Relaxed structures: TiSi

Films of TiSi with (100) faces were cut to different thicknesses. Each has the bulk's composition, and bare surfaces. The in-plane lattice was held at the bulk's, and all atoms relaxed.

The (100) surface of TiSi (Cmmm), 10.9 Å film, relaxed in PBEsol (GPAW):
12
Lattice="4.1155 0 0 0 3.794 0 0 0 22.053" pbc="T T F"
Ti 1.849 0 6.467
Si 3.907 1.897 6.471
Si 1.849 1.897 8.231
Ti 3.907 0 8.34
Ti 1.849 0 10.106
Si 3.907 1.897 10.13
Ti 3.907 0 11.947
Si 1.849 1.897 11.923
Ti 1.849 0 13.713
Si 3.907 1.897 13.822
Ti 3.907 0 15.586
Si 1.849 1.897 15.582
